Relaxed structures: Ga2SeS

Sheets with different numbers of (0001) layers were taken from layered Ga2SeS, stacked as in the bulk. Each sheet stands free in vacuum, and its atoms and in-plane lattice relaxed.

Ga2SeS (P3m1), relaxed in r2SCAN+D3(BJ) (VASP):
{"group": "P3m1", "cell": {"a": 3.667, "c": 15.739}, "sites": [["Ga", "1a", 0, 0, 0.425], ["Ga", "1a", 0, 0, 0.5796], ["Ga", "1b", "1/3", "2/3", 0.0801], ["Ga", "1b", "1/3", "2/3", 0.9256], ["S", "1a", 0, 0, 0.1456], ["S", "1c", "2/3", "1/3", 0.645], ["Se", "1a", 0, 0, 0.8499], ["Se", "1c", "2/3", "1/3", 0.3492]]}

A sheet of Ga2SeS (P3m1), 1 layer, relaxed in r2SCAN+D3(BJ) (VASP):
4
Lattice="3.6641 0 0 -1.8321 3.1732 0 0 0 17.7088" pbc="T T F"
Se 0 0 6.521
Ga 1.832 1.058 7.72
Ga 1.832 1.058 10.155
S 0 0 11.189

A sheet of Ga2SeS (P3m1), 2 layers, relaxed in r2SCAN+D3(BJ) (VASP):
8
Lattice="3.6647 0 0 -1.8323 3.1737 0 0 0 25.4911" pbc="T T F"
Se 0 0 6.464
Ga 1.832 1.058 7.663
Ga 1.832 1.058 10.096
S 0 0 11.126
Se 0 2.116 14.363
Ga 0 0 15.56
Ga 0 0 17.995
S 0 2.116 19.027

A sheet of Ga2SeS (P3m1), 3 layers, relaxed in r2SCAN+D3(BJ) (VASP):
12
Lattice="3.6655 0 0 -1.8328 3.1745 0 0 0 33.2996" pbc="T T F"
Se 0 0 6.411
Ga 1.833 1.058 7.61
Ga 1.833 1.058 10.043
S 0 0 11.073
Se 0 2.116 14.306
Ga 0 0 15.502
Ga 0 0 17.935
S 0 2.116 18.964
Se 0 0 22.227
Ga 1.833 1.058 23.424
Ga 1.833 1.058 25.857
S 0 0 26.89

A sheet of Ga2SeS (P3m1), 4 layers, relaxed in r2SCAN+D3(BJ) (VASP):
16
Lattice="3.6657 0 0 -1.8328 3.1746 0 0 0 41.082" pbc="T T F"
Se 0 0 6.368
Ga 1.833 1.058 7.567
Ga 1.833 1.058 10
S 0 0 11.029
Se 0 2.116 14.265
Ga 0 0 15.461
Ga 0 0 17.893
S 0 2.116 18.921
Se 0 0 22.166
Ga 1.833 1.058 23.361
Ga 1.833 1.058 25.793
S 0 0 26.821
Se 0 2.116 30.045
Ga 0 0 31.242
Ga 0 0 33.676
S 0 2.116 34.708

A sheet of Ga2SeS (P3m1), 4 layers, relaxed in PBE+D3(BJ) (GPAW):
16
Lattice="3.6937 0 0 -1.8468 3.1988 0 0 0 41.082" pbc="T T F"
Se 0 0 6.446
Ga 1.847 1.066 7.675
Ga 1.847 1.066 10.13
S 0 0 11.187
Se 0 2.133 14.264
Ga 0 0 15.488
Ga 0 0 17.94
S 0 2.133 18.996
Se 0 0 22.086
Ga 1.847 1.066 23.308
Ga 1.847 1.066 25.761
S 0 0 26.817
Se 0 2.133 29.893
Ga 0 0 31.118
Ga 0 0 33.573
S 0 2.133 34.634
